Relaxed structures: ZrS2I2

In a sheet of ZrS2I2, one I atom in 12 was replaced by Cl, Se or Br. All runs used one cell of 30 atoms, in which the atoms and the in-plane lattice relaxed.

A sheet of ZrS2I2, relaxed in HSE06:
30
Lattice="10.7101 -6.2809 0 0.2339 12.6707 0 0 0 17.0368" pbc="T T F"
S 7.136 -0.103 6.541
S 3.644 6.214 6.541
S 10.862 6.251 6.541
I 9.715 -2.98 6.786
I 3.367 0.743 6.786
I 10.585 0.779 6.786
I 6.223 3.337 6.786
I 7.093 7.096 6.786
I 2.731 9.654 6.786
S 6.308 -1.516 7.775
S 2.816 4.801 7.775
S 10.034 4.837 7.775
Zr 9.251 -5.425 8.518
Zr 1.459 -0.856 8.518
Zr 8.678 -0.82 8.518
Zr 5.759 0.892 8.518
Zr 5.185 5.498 8.518
Zr 2.267 7.209 8.518
S 0.91 1.552 9.262
S 8.129 1.589 9.262
S 4.636 7.906 9.262
I 8.213 -3.265 10.251
I 3.851 -0.706 10.251
I 4.721 3.053 10.251
I 0.359 5.611 10.251
I 7.577 5.647 10.251
I 1.229 9.37 10.251
S 0.082 0.139 10.496
S 7.3 0.175 10.496
S 3.808 6.493 10.496

A sheet of ZrS2I2, relaxed in PBEsol:
30
Lattice="10.5656 -6.1962 0 0.1952 12.4391 0 0 0 17.0368" pbc="T T F"
S 7.026 -0.126 6.535
S 3.569 6.086 6.535
S 10.678 6.101 6.535
I 9.62 -2.942 6.797
I 3.302 0.763 6.797
I 10.41 0.778 6.797
I 6.163 3.269 6.797
I 6.954 6.99 6.797
I 2.706 9.481 6.797
S 6.193 -1.547 7.783
S 2.736 4.665 7.783
S 9.845 4.681 7.783
Zr 9.123 -5.35 8.518
Zr 1.443 -0.846 8.518
Zr 8.551 -0.83 8.518
Zr 5.666 0.862 8.518
Zr 5.095 5.381 8.518
Zr 2.209 7.073 8.518
S 0.916 1.562 9.254
S 8.025 1.578 9.254
S 4.568 7.789 9.254
I 8.055 -3.238 10.24
I 3.807 -0.747 10.24
I 4.598 2.973 10.24
I 0.35 5.465 10.24
I 7.459 5.48 10.24
I 1.141 9.185 10.24
S 0.083 0.142 10.501
S 7.192 0.157 10.501
S 3.735 6.369 10.501

A sheet of ZrS2I2, relaxed in r2SCAN:
30
Lattice="10.7268 -6.2907 0 0.2373 12.6955 0 0 0 17.0368" pbc="T T F"
S 7.148 -0.102 6.53
S 3.652 6.227 6.53
S 10.882 6.265 6.53
I 9.763 -2.969 6.778
I 3.37 0.78 6.778
I 10.6 0.819 6.778
I 6.266 3.36 6.778
I 7.104 7.147 6.778
I 2.77 9.689 6.778
S 6.315 -1.523 7.765
S 2.818 4.805 7.765
S 10.048 4.844 7.765
Zr 9.262 -5.432 8.518
Zr 1.465 -0.859 8.518
Zr 8.695 -0.821 8.518
Zr 5.765 0.897 8.518
Zr 5.199 5.508 8.518
Zr 2.269 7.226 8.518
S 0.916 1.561 9.272
S 8.146 1.599 9.272
S 4.649 7.928 9.272
I 8.194 -3.284 10.259
I 3.86 -0.742 10.259
I 4.698 3.045 10.259
I 0.364 5.586 10.259
I 7.594 5.624 10.259
I 1.201 9.374 10.259
S 0.082 0.14 10.507
S 7.312 0.178 10.507
S 3.816 6.507 10.507

Cl substituting for I in a sheet of ZrS2I2, 1 in 12, relaxed in HSE06:
30
Lattice="10.6302 -6.315 0 0.1629 12.6202 0 0 0 17.0368" pbc="T T F"
S 7.074 -0.166 6.539
I 10.466 0.753 6.616
S 3.541 6.138 6.558
S 10.7 6.151 6.577
I 9.677 -3.023 6.782
I 3.349 0.683 6.793
I 6.139 3.311 6.799
I 2.682 9.58 6.824
I 6.94 7.089 6.867
S 6.296 -1.562 7.823
S 2.702 4.705 7.76
S 9.857 4.758 7.825
Zr 8.684 -0.808 8.481
Zr 5.728 0.847 8.531
Zr 2.103 7.114 8.492
Zr 1.612 11.727 8.546
Zr 9.196 -5.434 8.558
Zr 5.049 5.43 8.561
S 8.092 1.601 9.2
S 0.959 1.524 9.284
S 4.434 7.804 9.342
Cl 0.238 5.759 9.838
I 8.316 -3.209 10.3
I 3.848 -0.769 10.28
I 4.654 2.975 10.271
I 7.426 5.65 10.316
I 1.105 9.273 10.262
S 0.101 0.139 10.529
S 7.345 0.183 10.481
S 3.585 6.352 10.516

Cl substituting for I in a sheet of ZrS2I2, 1 in 12, relaxed in PBEsol:
30
Lattice="10.4933 -6.2285 0 0.1261 12.389 0 0 0 17.0368" pbc="T T F"
S 6.968 -0.188 6.532
I 10.301 0.759 6.635
S 3.466 6.007 6.557
S 10.527 6 6.567
I 9.585 -2.983 6.79
I 3.286 0.703 6.797
I 6.083 3.246 6.81
I 2.669 9.404 6.838
I 6.806 6.985 6.878
S 6.183 -1.59 7.829
S 2.63 4.565 7.775
S 9.678 4.602 7.831
Zr 8.56 -0.817 8.481
Zr 5.637 0.818 8.53
Zr 2.049 6.975 8.5
Zr 1.56 11.505 8.541
Zr 9.075 -5.36 8.552
Zr 4.965 5.315 8.561
S 7.988 1.592 9.191
S 0.967 1.531 9.269
S 4.369 7.69 9.337
Cl 0.224 5.629 9.845
I 8.162 -3.182 10.287
I 3.804 -0.804 10.267
I 4.538 2.896 10.262
I 7.318 5.482 10.301
I 1.028 9.096 10.251
S 0.102 0.143 10.529
S 7.238 0.164 10.485
S 3.526 6.227 10.526

Cl substituting for I in a sheet of ZrS2I2, 1 in 12, relaxed in r2SCAN:
30
Lattice="10.651 -6.3261 0 0.162 12.6404 0 0 0 17.0368" pbc="T T F"
S 7.085 -0.169 6.524
I 10.483 0.791 6.608
S 3.546 6.143 6.55
S 10.719 6.157 6.566
I 9.727 -3.014 6.772
I 3.352 0.72 6.783
I 6.181 3.333 6.79
I 2.721 9.609 6.818
I 6.948 7.136 6.864
S 6.301 -1.57 7.811
S 2.702 4.703 7.754
S 9.873 4.757 7.817
Zr 8.702 -0.811 8.476
Zr 5.736 0.849 8.53
Zr 2.103 7.126 8.493
Zr 1.618 11.745 8.545
Zr 9.211 -5.443 8.558
Zr 5.06 5.434 8.564
S 8.109 1.611 9.206
S 0.964 1.533 9.292
S 4.444 7.819 9.358
Cl 0.237 5.745 9.837
I 8.304 -3.227 10.309
I 3.859 -0.804 10.289
I 4.637 2.963 10.282
I 7.443 5.623 10.326
I 1.075 9.273 10.27
S 0.103 0.141 10.54
S 7.364 0.183 10.49
S 3.589 6.359 10.531

Se substituting for I in a sheet of ZrS2I2, 1 in 12, spin-polarized, relaxed in HSE06:
30
Lattice="10.7025 -6.3452 0 0.1015 12.5754 0 0 0 17.0368" pbc="T T F"
S 7.071 -0.197 6.524
I 10.512 0.7 6.635
S 3.523 6.047 6.552
S 10.704 6.068 6.562
I 9.759 -3.044 6.799
I 3.332 0.686 6.788
I 6.138 3.262 6.789
I 6.959 7.02 6.839
I 2.638 9.548 6.804
S 6.296 -1.604 7.801
S 2.672 4.655 7.797
S 9.863 4.673 7.809
Zr 9.267 -5.471 8.544
Zr 8.698 -0.834 8.47
Zr 5.73 0.8 8.513
Zr 5.051 5.382 8.546
Zr 2.117 7.079 8.495
Zr 1.547 11.669 8.521
S 8.084 1.568 9.208
S 0.962 1.503 9.277
S 4.472 7.779 9.292
Se 0.203 5.892 10.085
I 8.44 -3.23 10.302
I 3.83 -0.811 10.264
I 4.662 2.936 10.268
I 7.433 5.602 10.3
I 1.036 9.177 10.283
S 0.097 0.116 10.514
S 7.321 0.14 10.469
S 3.645 6.343 10.502

Se substituting for I in a sheet of ZrS2I2, 1 in 12, spin-polarized, relaxed in PBEsol:
30
Lattice="10.5903 -6.2764 0 0.0084 12.2839 0 0 0 17.0368" pbc="T T F"
S 6.963 -0.264 6.52
S 3.42 5.857 6.539
I 10.346 0.669 6.625
S 10.487 5.827 6.553
I 9.682 -3.026 6.805
I 3.263 0.697 6.792
I 6.068 3.16 6.792
I 2.589 9.317 6.812
I 6.793 6.869 6.863
S 6.207 -1.672 7.831
S 9.645 4.432 7.827
S 2.562 4.463 7.804
Zr 9.178 -5.413 8.542
Zr 8.598 -0.855 8.477
Zr 5.638 0.731 8.508
Zr 4.929 5.214 8.543
Zr 2.022 6.88 8.483
Zr 1.436 11.373 8.512
S 7.96 1.55 9.192
S 0.982 1.496 9.262
S 4.356 7.611 9.283
Se 0.129 5.759 10.086
I 8.383 -3.205 10.317
I 3.778 -0.879 10.255
I 4.525 2.809 10.256
I 7.278 5.402 10.298
I 0.909 8.924 10.281
S 0.103 0.113 10.518
S 7.219 0.115 10.477
S 3.533 6.158 10.501

Se substituting for I in a sheet of ZrS2I2, 1 in 12, spin-polarized, relaxed in r2SCAN:
30
Lattice="10.7299 -6.3583 0 0.0931 12.5868 0 0 0 17.0368" pbc="T T F"
S 7.088 -0.203 6.51
S 3.527 6.045 6.545
I 10.533 0.731 6.618
S 10.719 6.062 6.551
I 9.813 -3.039 6.79
I 3.336 0.72 6.776
I 6.179 3.281 6.778
I 6.964 7.063 6.839
I 2.668 9.567 6.8
S 6.309 -1.616 7.792
S 2.669 4.644 7.788
S 9.881 4.658 7.803
Zr 9.29 -5.483 8.544
Zr 8.724 -0.836 8.467
Zr 5.74 0.799 8.509
Zr 2.107 7.077 8.497
Zr 1.548 11.679 8.518
Zr 5.059 5.381 8.552
S 8.1 1.579 9.212
S 0.968 1.514 9.285
S 4.471 7.788 9.311
Se 0.196 5.866 10.073
I 8.434 -3.251 10.313
I 3.84 -0.849 10.272
I 4.644 2.918 10.279
I 7.447 5.569 10.312
I 1.004 9.167 10.3
S 0.102 0.117 10.524
S 7.34 0.143 10.478
S 3.643 6.337 10.518

Br substituting for I in a sheet of ZrS2I2, 1 in 12, relaxed in HSE06:
30
Lattice="10.6638 -6.3006 0 0.192 12.64 0 0 0 17.0368" pbc="T T F"
S 7.1 -0.14 6.539
S 3.585 6.17 6.55
S 10.768 6.192 6.562
I 10.515 0.764 6.688
I 9.694 -3.005 6.784
I 3.357 0.708 6.79
I 6.175 3.322 6.794
I 7.004 7.092 6.833
I 2.702 9.611 6.807
S 6.301 -1.543 7.802
S 2.75 4.745 7.764
S 9.931 4.791 7.803
Zr 9.219 -5.43 8.541
Zr 8.681 -0.814 8.497
Zr 5.741 0.866 8.526
Zr 5.106 5.457 8.542
Zr 2.172 7.153 8.502
Zr 1.646 11.763 8.534
S 8.107 1.595 9.227
S 0.939 1.537 9.276
S 4.519 7.846 9.31
Br 0.287 5.692 10.015
I 8.271 -3.233 10.281
I 3.85 -0.743 10.268
I 4.68 3.007 10.261
I 7.489 5.647 10.289
I 1.156 9.312 10.256
S 0.093 0.139 10.515
S 7.325 0.179 10.488
S 3.677 6.409 10.507

Br substituting for I in a sheet of ZrS2I2, 1 in 12, relaxed in PBEsol:
30
Lattice="10.524 -6.2149 0 0.1544 12.4087 0 0 0 17.0368" pbc="T T F"
S 6.992 -0.162 6.533
S 3.509 6.04 6.547
S 10.59 6.042 6.554
I 10.347 0.766 6.704
I 9.6 -2.966 6.793
I 3.293 0.728 6.797
I 6.118 3.256 6.804
I 6.867 6.988 6.844
I 2.684 9.436 6.82
S 6.188 -1.572 7.809
S 2.675 4.606 7.776
S 9.748 4.634 7.81
Zr 9.096 -5.355 8.538
Zr 8.556 -0.824 8.497
Zr 5.65 0.836 8.525
Zr 5.02 5.342 8.542
Zr 2.117 7.015 8.507
Zr 1.592 11.541 8.531
S 8.004 1.585 9.218
S 0.946 1.545 9.263
S 4.452 7.731 9.304
Br 0.274 5.555 10.016
I 1.074 9.132 10.245
I 8.114 -3.206 10.268
I 3.805 -0.781 10.255
I 4.562 2.927 10.252
I 7.377 5.479 10.275
S 0.094 0.142 10.517
S 7.218 0.16 10.492
S 3.613 6.284 10.516

Br substituting for I in a sheet of ZrS2I2, 1 in 12, relaxed in r2SCAN:
30
Lattice="10.683 -6.3108 0 0.1928 12.6614 0 0 0 17.0368" pbc="T T F"
S 7.111 -0.141 6.526
S 3.591 6.178 6.54
S 10.787 6.202 6.551
I 10.532 0.803 6.68
I 9.743 -2.995 6.774
I 3.36 0.746 6.781
I 6.218 3.343 6.785
I 7.013 7.141 6.828
I 2.741 9.642 6.8
S 6.307 -1.551 7.791
S 2.751 4.745 7.756
S 9.946 4.792 7.794
Zr 9.233 -5.437 8.542
Zr 8.699 -0.816 8.495
Zr 5.749 0.869 8.525
Zr 5.118 5.464 8.544
Zr 2.173 7.167 8.502
Zr 1.653 11.782 8.534
S 8.125 1.605 9.235
S 0.944 1.547 9.286
S 4.53 7.864 9.323
Br 0.288 5.673 10.015
I 8.255 -3.251 10.29
I 3.859 -0.779 10.276
I 4.66 2.996 10.271
I 7.506 5.621 10.298
I 1.126 9.312 10.264
S 0.094 0.14 10.527
S 7.341 0.18 10.498
S 3.683 6.418 10.52
